Crystal record: Yb2H3Br (P-3m1)

Yb2H3Br was derived from Eu2H3Br (P-3m1) by replacing Eu by Yb.

PBEsol: plane-wave DFT (VASP), gave the structure
HSE06: hybrid DFT (VASP), at the PBEsol geometry
SevenNet-0: machine-learned potential, relaxed for itself

Computing times, on virtual CPUs of a shared Intel Xeon server
Method | k-points | One run
PBEsol (VASP) | 11×11×6 | 62 s on 1 CPU
r2SCAN (VASP) | 11×11×6 | 96 s on 2 CPUs
revPBE0 (VASP) | 6×6×3 | 2 min on 6 CPUs
HSE06 (VASP) | 10×10×6 | 4.9 min on 16 CPUs
SevenNet-0 | n/a | under 1 s on 1 CPU
One run is the wall time to compute the 6-atom cell from scratch, at fixed geometry with those k-points, plus any analysis of its bands, orbitals and charges, which differs between methods. HSE06 (VASP) takes its exact exchange from every second k-point along each axis.

A machine-learned potential finds that this structure, once disturbed, distorts and gains at least 210 meV per atom. The formation energy's elemental references include the Br2 molecule. PBEsol: The 4f electrons are frozen in the core as in Yb2+, so there are no 4f levels or moments; without U the 4f levels lie too near the Fermi level. HSE06: The 4f electrons are frozen in the core as in Yb2+, so there are no 4f levels or moments; an open 4f shell can settle in one of several states. PBEsol (VASP): With the Yb_2 pseudopotential, volumes can be far from those in all-electron runs with the same functional: YbO's is 5% smaller and YbF2's over 10% smaller, while YbS's is 4% larger.

Method | Band gap (eV) | Formation energy (eV/atom) | Volume per atom (Å³) | Bulk modulus (GPa)
PBEsol | 1.40 | −1.148 | 13.43 | n/a
HSE06 | 2.48 | n/a | n/a | n/a
SevenNet-0 | n/a | −1.067 | 14.94 | 38

In PBEsol the gap is indirect; the valence edge is mainly H s; the conduction edge is mainly Yb d. All-electron WC in the program FLEUR disagrees on the band gap, giving 0.07 eV. revPBE0 typically makes a semiconductor's gap 0.6 eV too wide. The hybrid revPBE0 in the program VASP disagrees on the band gap, giving 3.23 eV.

At 0 K, r2SCAN in the program VASP finds no imaginary vibration at the zone centre.

data_Yb2H3Br
_symmetry_space_group_name_H-M 'P-3m1'
_symmetry_Int_Tables_number 164
_cell_length_a 3.776
_cell_length_b 3.776
_cell_length_c 6.527
_cell_angle_alpha 90
_cell_angle_beta 90
_cell_angle_gamma 120
loop_
_atom_site_label
_atom_site_fract_x
_atom_site_fract_y
_atom_site_fract_z
H1 0 0 0
H2 0.6667 0.3333 0.15
Br1 0 0 0.5
Yb1 0.3333 0.6667 0.188